Relaxed structures: RhCo

Films of RhCo with (10-10) faces were cut to different thicknesses. Each has the bulk's composition, and bare surfaces. Indices refer to the conventional cell of the ordered crystal (R-3m). On the cubic axes of the simpler crystal in which Co and Rh aren't told apart, (10-10) is of the type {211}. The in-plane lattice was held at the bulk's, and all atoms relaxed.

The (10-10) surface of RhCo (R-3m), 3.8 Å film, spin-polarized, relaxed in PBEsol (VASP):
10
Lattice="2.6041 0 0 0 12.4827 0 0 0 16.007" pbc="T T F"
Rh 1.302 4.182 6.63
Co 1.302 10.391 6.672
Rh 0 8.307 7.153
Co 0 2.137 7.395
Rh 1.302 0 8.003
Co 1.302 6.241 8.003
Co 0 10.346 8.612
Rh 0 4.176 8.854
Co 1.302 2.092 9.335
Rh 1.302 8.301 9.377

The (10-10) surface of RhCo (R-3m), 4.5 Å film, spin-polarized, relaxed in PBEsol (VASP):
12
Lattice="2.6041 0 0 0 12.4827 0 0 0 16.7587" pbc="T T F"
Rh 1.302 4.168 6.745
Co 1.302 10.315 6.672
Rh 0 8.282 7.253
Co 0 2.13 7.386
Rh 1.302 0.01 7.756
Co 1.302 6.239 8.097
Co 0 10.405 8.661
Rh 0 4.151 9.003
Co 1.302 2.031 9.372
Rh 1.302 8.362 9.506
Rh 0 12.476 10.014
Co 0 6.329 10.087

The (10-10) surface of RhCo (R-3m), 5.3 Å film, spin-polarized, relaxed in PBEsol (VASP):
14
Lattice="2.6041 0 0 0 12.4827 0 0 0 17.5105" pbc="T T F"
Rh 1.302 4.093 6.546
Co 1.302 10.321 6.747
Co 0 2.089 7.39
Rh 0 8.28 7.383
Rh 1.302 0.002 7.848
Co 1.302 6.223 8.036
Rh 0 4.161 8.755
Co 0 10.402 8.755
Co 1.302 2.099 9.474
Rh 1.302 8.319 9.663
Rh 0 0.041 10.127
Co 0 6.233 10.12
Co 1.302 10.484 10.763
Rh 1.302 4.229 10.965

The (10-10) surface of RhCo (R-3m), 6.0 Å film, spin-polarized, relaxed in PBEsol (VASP):
16
Lattice="2.6041 0 0 0 12.4827 0 0 0 18.2622" pbc="T T F"
Rh 1.302 4.059 6.598
Co 1.302 10.379 6.75
Rh 0 8.285 7.215
Co 0 2.081 7.418
Rh 1.302 0.009 7.979
Co 1.302 6.227 8.038
Co 0 10.38 8.736
Rh 0 4.196 8.798
Co 1.302 2.103 9.526
Rh 1.302 8.287 9.464
Co 0 6.256 10.224
Rh 0 12.474 10.283
Co 1.302 10.402 10.844
Rh 1.302 4.198 11.048
Co 0 2.103 11.512
Rh 0 8.423 11.664
